Computed properties of NbMo2N3 (C2/m)

The starting structure is that of MoN (P6_3/mmc), with 1/3 of the Mo replaced by Nb in one ordered arrangement.

PBEsol: plane-wave DFT (GPAW), gave the structure
PET-OMat-S: machine-learned potential, relaxed for itself

Computing times, on virtual CPUs of a shared server
Method | k-points | One run
PBEsol (GPAW) | 10×10×4 | 11 min on 8 CPUs
MS2 (VASP) | 10×10×4 | not given
PET-OMat-S | n/a | under 1 s on 1 CPU
One run is the wall time to compute the 12-atom cell from scratch, at fixed geometry with those k-points, plus any analysis of its bands, orbitals and charges, which differs between methods.

A machine-learned potential finds that this structure, once disturbed, distorts and gains at least 6 meV per atom. The density of states is a broadened average over interpolated bands, and can be 20% or more from the value at the Fermi level itself.

The crystal is monoclinic, C2/m (No. 12), with a = 12.373 Å, b = 2.862 Å, c = 7.528 Å, β = 115.6°. Its sites are N 4i (0.6391, 0, 0.024), 4i (0.3057, 0, 0.360), 4i (0.0263, 0, 0.307); Nb 4i (0.6637, 0, 0.327); Mo 2a (0, 0, 0), 4i (0.1662, 0, 0.833), 2d (0, 1/2, 1/2).

Method | Formation energy (eV/atom) | Volume per atom (Å³) | Bulk modulus (GPa) | Density of states within 0.4 eV of E_F (states/eV per atom)
PBEsol | −0.821 | 10.02 | n/a | 0.41
PET-OMat-S | −0.633 | 10.39 | 327 | n/a

It has no band gap in PBEsol, and the states at the Fermi level are mainly Mo d and Nb d.

At 0 K, PET-OMat-S finds it unstable, with imaginary vibration in a supercell of 24 atoms (down to 90i cm⁻¹).